Relaxed structures: WCr3

One point defect at a time was put into WCr3: Cr vacancy (next to 8 Cr); W-on-Cr antisite (next to 8 Cr); O interstitial. The perfect cell has 32 atoms. Its lattice was held, and the atoms relaxed.

WCr3 (Fm-3m), relaxed in r2SCAN:
{"group": "Fm-3m", "cell": {"a": 5.857}, "sites": [["Cr", "4b", 0, 0, 0.5], ["Cr", "8c", 0.25, 0.25, 0.25], ["W", "4a", 0, 0, 0]]}

A neutral Cr vacancy (next to 8 Cr) in WCr3 (Fm-3m), 32-atom cell, relaxed in r2SCAN:
{"group": "Fm-3m", "cell": {"a": 11.715}, "sites": [["Cr", "4a", 0, 0, 0], ["Cr", "24d", 0, 0.25, 0.25], ["Cr", "32f", 0.1243, 0.1243, 0.1243], ["Cr", "32f", 0.126, 0.126, 0.374], ["W", "8c", 0.25, 0.25, 0.25], ["W", "24e", 0, 0, 0.2528]]}

A neutral Cr vacancy (next to 8 Cr) in WCr3 (Fm-3m), 32-atom cell, relaxed in PBEsol:
{"group": "Fm-3m", "cell": {"a": 11.654}, "sites": [["Cr", "4a", 0, 0, 0], ["Cr", "24d", 0, 0.25, 0.25], ["Cr", "32f", 0.1242, 0.1242, 0.1242], ["Cr", "32f", 0.1258, 0.1258, 0.3742], ["W", "8c", 0.25, 0.25, 0.25], ["W", "24e", 0, 0, 0.2527]]}

A neutral W-on-Cr antisite (next to 8 Cr) in WCr3 (Fm-3m), 32-atom cell, spin-polarized, relaxed in r2SCAN (doubtful):
{"group": "Fm-3m", "cell": {"a": 11.715}, "sites": [["Cr", "4a", 0, 0, 0], ["Cr", "24d", 0, 0.25, 0.25], ["Cr", "32f", 0.125, 0.125, 0.125], ["Cr", "32f", 0.1256, 0.1256, 0.3744], ["W", "4b", 0, 0, 0.5], ["W", "8c", 0.25, 0.25, 0.25], ["W", "24e", 0, 0, 0.2482]]}

A neutral W-on-Cr antisite (next to 8 Cr) in WCr3 (Fm-3m), 32-atom cell, spin-polarized, relaxed in PBEsol:
{"group": "Fm-3m", "cell": {"a": 11.654}, "sites": [["Cr", "4a", 0, 0, 0], ["Cr", "24d", 0, 0.25, 0.25], ["Cr", "32f", 0.1249, 0.1249, 0.1249], ["Cr", "32f", 0.1266, 0.1266, 0.3734], ["W", "4b", 0, 0, 0.5], ["W", "8c", 0.25, 0.25, 0.25], ["W", "24e", 0, 0, 0.2482]]}

A neutral O interstitial in WCr3 (Fm-3m), 32-atom cell, relaxed in r2SCAN:
{"group": "Imm2", "cell": {"a": 8.284, "b": 11.715, "c": 8.284}, "sites": [["Cr", "2a", 0, 0, 0.4932], ["Cr", "2a", 0, 0, 0.9903], ["Cr", "2b", 0, 0.5, 0.4977], ["Cr", "2b", 0, 0.5, 0.9814], ["Cr", "4d", 0, 0.1196, 0.242], ["Cr", "4d", 0, 0.1235, 0.7416], ["Cr", "4d", 0, 0.3474, 0.2396], ["Cr", "4d", 0, 0.3765, 0.7437], ["Cr", "8e", 0.249, 0.1262, 0.9931], ["Cr", "8e", 0.2492, 0.2479, 0.2413], ["Cr", "8e", 0.2499, 0.3749, 0.9918], ["O", "2b", 0, 0.5, 0.2658], ["W", "4c", 0.2491, 0, 0.2416], ["W", "4c", 0.2493, 0, 0.742], ["W", "4d", 0, 0.2469, 0.9877], ["W", "4d", 0, 0.2478, 0.4953]]}

A neutral O interstitial in WCr3 (Fm-3m), 32-atom cell, relaxed in PBEsol:
{"group": "Imm2", "cell": {"a": 8.241, "b": 11.654, "c": 8.241}, "sites": [["Cr", "2a", 0, 0, 0.4939], ["Cr", "2a", 0, 0, 0.9895], ["Cr", "2b", 0, 0.5, 0.4997], ["Cr", "2b", 0, 0.5, 0.9816], ["Cr", "4d", 0, 0.1197, 0.2419], ["Cr", "4d", 0, 0.1236, 0.7412], ["Cr", "4d", 0, 0.3476, 0.2388], ["Cr", "4d", 0, 0.3763, 0.7433], ["Cr", "8e", 0.2488, 0.1265, 0.993], ["Cr", "8e", 0.2497, 0.3748, 0.9918], ["Cr", "8e", 0.25, 0.2478, 0.241], ["O", "2b", 0, 0.5, 0.2695], ["W", "4c", 0.2493, 0, 0.2416], ["W", "4c", 0.2498, 0, 0.7419], ["W", "4d", 0, 0.2468, 0.9872], ["W", "4d", 0, 0.2477, 0.495]]}
